Trigonal AuCd5Ga4 from first principles

This crystal was modelled from AgZn5Ga4 (R-3m) by replacing Ag by Au, then replacing Zn by Cd.

The geometry is from r2SCAN (500 eV cutoff) under symmetry constraints. Values from PBEsol and the machine-learned potential PET-MAD-S 1.6 follow a separate relaxation.

Computing times, on virtual CPUs of a shared Intel Xeon server
Method | k-points | One run
r2SCAN | 12×12×12 | 4.2 min on 2 CPUs
PBEsol | 12×12×12 | 3.4 min on 2 CPUs
PET-MAD-S 1.6 | n/a | under 1 s on 1 CPU
One run is the wall time to compute the 10-atom cell from scratch, at fixed geometry with those k-points, plus any analysis of its bands, orbitals and charges, which differs between methods.

The cell's proportions changed by 28% as it relaxed. The density of states is a broadened average over interpolated bands, and can be 20% or more from the value at the Fermi level itself.

{"space_group": "R-3m (No. 166, hexagonal axes)", "abc_angstrom": [2.962, 2.962, 78.828], "angles": [90, 90, 120], "sites": [["Cd", "3b", 0, 0, 0.5], ["Cd", "6c", 0, 0, 0.0984], ["Cd", "6c", 0, 0, 0.3023], ["Ga", "6c", 0, 0, 0.2006], ["Ga", "6c", 0, 0, 0.3977], ["Au", "3a", 0, 0, 0]]}

At 0 K, PBEsol finds no imaginary vibration at the zone centre. In r2SCAN it is unstable against its elements.

Property | r2SCAN | PBEsol | PET-MAD-S 1.6
Formation energy (eV/atom) | 0.061 | 0.012 | 0.070
Volume per atom (Å³) | 19.96 | 19.40 | 19.80
Bulk modulus (GPa) | n/a | 62 | 59
Density of states at E_F (states/eV per atom) | 0.31 | 0.32 | n/a
Shear modulus (GPa) | n/a | 12 | 8
Debye temperature from elasticity (K) | n/a | 149 | 122
Highest phonon at Γ (cm⁻¹) | n/a | 136 | 136

It has no band gap in r2SCAN.